Relaxed structures: CoSe

Hydrostatic pressure was applied to CoSe. The atoms and the lattice relaxed at each pressure.

CoSe (P63/mmc), at 1.5 GPa, relaxed in PBEsol (VASP):
{"group": "P6_3/mmc", "cell": {"a": 3.54, "c": 5.088}, "sites": [["Co", "2a", 0, 0, 0], ["Se", "2c", "1/3", "2/3", 0.25]]}

CoSe (P63/mmc), at 3 GPa, relaxed in PBEsol (VASP):
{"group": "P6_3/mmc", "cell": {"a": 3.529, "c": 5.074}, "sites": [["Co", "2a", 0, 0, 0], ["Se", "2c", "1/3", "2/3", 0.25]]}

CoSe (P63/mmc), at 6 GPa, relaxed in PBEsol (VASP):
{"group": "P6_3/mmc", "cell": {"a": 3.508, "c": 5.047}, "sites": [["Co", "2a", 0, 0, 0], ["Se", "2c", "1/3", "2/3", 0.25]]}
